Relaxed structures: ZnSnO3

Films of ZnSnO3 with (001) faces were cut to different thicknesses. Each has the bulk's composition, and bare surfaces. Indices refer to the conventional cell of the ordered crystal (C2/m). The in-plane lattice was held at the bulk's, and all atoms relaxed.

The (001) surface of ZnSnO3 (C2/m), 17.7 Å film, relaxed in PBEsol (VASP):
30
Lattice="3.2404 0 0 -1.6202 6.432 0 0 0 29.4242" pbc="T T F"
O 0 2.229 6.48
O 0 6.137 7.203
Sn 1.62 1.718 7.507
Zn 1.62 5.283 7.593
O 1.62 3.616 8.563
O 0 1.466 9.122
Sn 0 3.387 10.007
O 0 5.392 10.171
Zn 1.62 6.412 10.466
O 1.62 2.957 11.196
O 0 0.535 12.365
Zn 1.62 3.568 13.067
O 0 4.562 13.276
Sn 1.62 0.095 13.547
O 1.62 2.055 14.392
O 1.62 6.394 15.033
Sn 0 1.922 15.877
O 0 3.887 16.148
Zn 1.62 4.881 16.357
O 1.62 1.482 17.059
O 1.62 5.492 18.229
Zn 1.62 2.037 18.958
O 0 3.058 19.253
Sn 0 5.063 19.417
O 1.62 0.551 20.303
O 1.62 4.833 20.861
Zn 1.62 3.166 21.831
Sn 0 0.3 21.917
O 0 2.313 22.222
O 0 6.221 22.944
